Trigonal HgCuSe2 from first principles

This crystal was modelled from HgZnS2 (P3m1; itself made from ZnS by substitution) by replacing S by Se, then replacing Zn by Cu.

Structure relaxed by r2SCAN in our DFT code. Relaxed separately: the hybrid HSE06 (our DFT code), PBEsol (our DFT code) and the machine-learned potential PET-OMAD-S.

Computing times, on virtual CPUs of a shared AMD EPYC server
Method | k-points | One run
r2SCAN (our DFT code) | 11×11×3 | 2.1 min on 1 CPU
PBEsol (our DFT code) | 11×11×3 | 91 s on 1 CPU
SCAN (VASP) | 11×11×3 | not given
TASK (VASP) | 11×11×3 | not given
HSE06 (our DFT code) | 10×10×3 | 83 s on 12 CPUs
PET-OMAD-S | n/a | under 1 s on 1 CPU
One run is the wall time to compute the 8-atom cell from scratch, at fixed geometry with those k-points, plus any analysis of its bands, orbitals and charges, which differs between methods.

HSE06 tends to make a metal's bands too wide and its moments too large, so a GGA is often nearer to measurement. The density of states is a broadened average over interpolated bands, and can be 20% or more from the value at the Fermi level itself.

The crystal is trigonal (P3m1). Its primitive cell in fractional coordinates:
a, b, c = 4.035, 4.035, 13.788 Å; α, β, γ = 90°, 90°, 120°
Se 0.3333 0.6667 0.1833
Se 0.6667 0.3333 0.4041
Se 0.3333 0.6667 0.6834
Se 0.6667 0.3333 0.9636
Cu 0.3333 0.6667 0.0097
Cu 0.6667 0.3333 0.2327
Hg 0.3333 0.6667 0.4958
Hg 0.6667 0.3333 0.7774

Property | r2SCAN | HSE06 | PBEsol | PET-OMAD-S
Formation energy (eV/atom) | −0.155 | −0.133 | −0.096 | −0.087
Volume per atom (Å³) | 24.30 | 24.54 | 23.66 | 23.69
Bulk modulus (GPa) | n/a | n/a | 62 | 60
Density of states at E_F (states/eV per atom) | 0.58 | 0.47 | 0.57 | n/a
Shear modulus (GPa) | n/a | n/a | 13 | 12
Debye temperature from elasticity (K) | n/a | n/a | 157 | 150
Highest phonon at Γ (cm⁻¹) | 202 | n/a | 206 | 202

It has no band gap in r2SCAN, and the states at the Fermi level are mainly Se p and Cu d. It has none in HSE06 either.

At 0 K, r2SCAN finds no imaginary vibration at the zone centre.